Relaxed structures: Ta3VW2N6

The amount of O in Ta3VW2N6 was varied, by putting it in place of one N atom (next to 4 Ta and 2 W) in cells of 24 and 12 atoms. In each cell the atoms and the lattice relaxed.

O substituting for N (next to 4 Ta and 2 W) in Ta3VW2N6 (Pmm2), 8.33% O, relaxed in r2SCAN (VASP):
{"group": "Amm2", "cell": {"a": 8.556, "b": 5.798, "c": 9.995}, "sites": [["N", "2a", 0, 0, 0.3323], ["N", "4c", 0.3345, 0, 0.8341], ["N", "4c", 0.3362, 0, 0.3324], ["N", "4d", 0, 0.2495, 0.0833], ["N", "8f", 0.3368, 0.2496, 0.0842], ["O", "2a", 0, 0, 0.8262], ["Ta", "2b", 0.5, 0, 0.4991], ["Ta", "2b", 0.5, 0, 0.9985], ["Ta", "8f", 0.1732, 0.2476, 0.2492], ["V", "4e", 0.5, 0.2499, 0.7512], ["W", "4c", 0.168, 0, 0.499], ["W", "4c", 0.1697, 0, 0.0051]]}

O substituting for N (next to 4 Ta and 2 W) in Ta3VW2N6 (Pmm2), 8.33% O, relaxed in PBEsol (Quantum ESPRESSO):
{"group": "Amm2", "cell": {"a": 8.5, "b": 5.757, "c": 9.932}, "sites": [["N", "2a", 0, 0, 0.3328], ["N", "4c", 0.3356, 0, 0.8337], ["N", "4c", 0.3371, 0, 0.332], ["N", "4d", 0, 0.2492, 0.083], ["N", "8f", 0.3369, 0.2496, 0.0845], ["O", "2a", 0, 0, 0.8266], ["Ta", "2b", 0.5, 0, 0.499], ["Ta", "2b", 0.5, 0, 0.9986], ["Ta", "8f", 0.1728, 0.2481, 0.2495], ["V", "4e", 0.5, 0.25, 0.7511], ["W", "4c", 0.1681, 0, 0.4992], ["W", "4c", 0.1701, 0, 0.0045]]}

O substituting for N (next to 4 Ta and 2 W) in Ta3VW2N6 (Pmm2), 16.7% O, relaxed in r2SCAN (VASP):
12
Lattice="-2.8933 0 0 0 0 -4.9882 0 -8.6305 0" pbc="T T T"
Ta 0 -7.113 -4.964
Ta 0 -1.517 -4.964
N 0 -5.702 -3.34
N 0 -2.929 -3.34
N 0 0 -3.323
W -1.447 -7.151 -2.545
Ta -1.447 -4.315 -2.48
W -1.447 -1.48 -2.545
N -1.447 -5.73 -0.83
N -1.447 -2.901 -0.83
O -1.447 0 -0.754
V 0 -4.315 -0.015

O substituting for N (next to 4 Ta and 2 W) in Ta3VW2N6 (Pmm2), 16.7% O, relaxed in PBEsol (Quantum ESPRESSO):
12
Lattice="-2.8708 0 0 0 0 -4.9589 0 -8.5737 0" pbc="T T T"
Ta 0 -7.071 -4.941
Ta 0 -1.503 -4.941
N 0 -5.667 -3.324
N 0 -2.907 -3.324
N 0 0 -3.3
W -1.435 -7.102 -2.525
Ta -1.435 -4.287 -2.465
W -1.435 -1.472 -2.525
N -1.435 -5.681 -0.822
N -1.435 -2.892 -0.822
O -1.435 0 -0.751
V 0 -4.287 -0.015
